Crystal record: CaAgOF (P4/nmm)

CaAgOF was modelled from BaCuOF (P4/nmm; itself made from BaCuSF by substitution) by replacing Ba by Pb, then replacing Cu by Ag, then replacing Pb by Ca.

The geometry is from PBE (VASP, 520 eV cutoff) under symmetry constraints. Single-point runs followed with the hybrid PBE0@PBE (GPAW). Values from the machine-learned potential SevenNet-0 follow a separate relaxation.

Computing times, on virtual CPUs of a shared server
Method | k-points | One run
PBE (VASP) | 7×7×3 | not given
PBE0@PBE (GPAW) | 4×4×2 | 4.9 min on 2 CPUs
SevenNet-0 | n/a | under 1 s on 1 CPU
One run is the wall time to compute the 8-atom cell from scratch, at fixed geometry with those k-points, plus any analysis of its bands, orbitals and charges, which differs between methods.

A machine-learned potential finds that this structure, once disturbed, distorts and gains at least 266 meV per atom.

The crystal is tetragonal (P4/nmm). Its primitive cell in POSCAR format:
CaAgOF
1.0
3.7308 0 0
0 3.7308 0
0 0 8.333
O F Ag Ca
2 2 2 2
Direct
0 0.5 0.2946
0.5 0 0.7054
0.5 0.5 0
0 0 0
0.5 0.5 0.5
0 0 0.5
0 0.5 0.8354
0.5 0 0.1646

Ca has 4 F at 2.32 and 4 O at 2.85 Å.

At 0 K, SevenNet-0 finds it unstable, with imaginary vibration at the zone centre (down to 170i cm⁻¹).

Property | PBE | PBE0@PBE | SevenNet-0
Band gap (eV) | 0.33 | 2.17 | n/a
Formation energy (eV/atom) | −1.954 | n/a | −1.946
Volume per atom (Å³) | 14.50 | n/a | 14.51
Harmonic-mean electron mass (m_e) | 0.387 | n/a | n/a

In PBE the gap is direct; the valence edge is mainly O p and Ag d; the conduction edge is mainly O p and Ag s.